Computed properties of TaPd4Zn (P4/mmm)

This crystal was built from MoPd4Zn (P4/mmm) by replacing Mo by Ta.

How was it computed?
Structure relaxed by PBEsol in our DFT code. Also run on that structure: the hybrid HSE06 (our DFT code), mTASK (VASP) and the hybrid HSE12s (our DFT code).

Computing times, on virtual CPUs of a shared AMD EPYC server
Method | k-points | One run
PBEsol (our DFT code) | 13×13×3 | 36 s on 1 CPU
r2SCAN (GPAW) | 13×13×3 | not given
mTASK (VASP) | 13×13×3 | not given
HSE06 (our DFT code) | 11×11×3 | 65 s on 4 CPUs
HSE12s (our DFT code) | 11×11×3 | 41 s on 4 CPUs
One run is the wall time to compute the 6-atom cell from scratch, at fixed geometry with those k-points, plus any analysis of its bands, orbitals and charges, which differs between methods.

HSE06 tends to make a metal's bands too wide and its moments too large, so a GGA is often nearer to measurement. HSE12s tends to make a metal's bands too wide and its moments too large, so a GGA is often nearer to measurement. mTASK is a more strongly nonlocal form of the meta-GGA TASK, made for the gaps of low-dimensional materials. HSE12s is a refit of the screened hybrid HSE06, with more exact exchange of half the range. The density of states is a broadened average over interpolated bands, and can be 20% or more from the value at the Fermi level itself.

Where are the atoms?
data_TaPd4Zn
_symmetry_space_group_name_H-M 'P4/mmm'
_symmetry_Int_Tables_number 123
_cell_length_a 2.823
_cell_length_b 2.823
_cell_length_c 11.067
_cell_angle_alpha 90
_cell_angle_beta 90
_cell_angle_gamma 90
loop_
_atom_site_label
_atom_site_fract_x
_atom_site_fract_y
_atom_site_fract_z
Zn1 0.5 0.5 0.5
Ta1 0 0 0
Pd1 0 0 0.3513
Pd2 0.5 0.5 0.1725

What is known of its stability?
At 0 K, PBEsol finds no imaginary vibration at the zone centre.

What does the calculation predict?
Formation energy (eV/atom): PBEsol gives −0.393
Volume per atom (Å³): PBEsol gives 14.70
Bulk modulus (GPa): PBEsol gives 194
Density of states at E_F (states/eV per atom): PBEsol gives 0.60, HSE06 gives 0.46, mTASK gives 0.52, HSE12s gives 0.45
Shear modulus (GPa): PBEsol gives 66
Debye temperature from elasticity (K): PBEsol gives 312
Highest phonon at Γ (cm⁻¹): PBEsol gives 227

It has no band gap in PBEsol, and the states at the Fermi level are mainly Pd d and Ta d. It has none in HSE06 or HSE12s either. The machine-learned potential SevenNet-0 has no result, as it relaxes the crystal to another structure.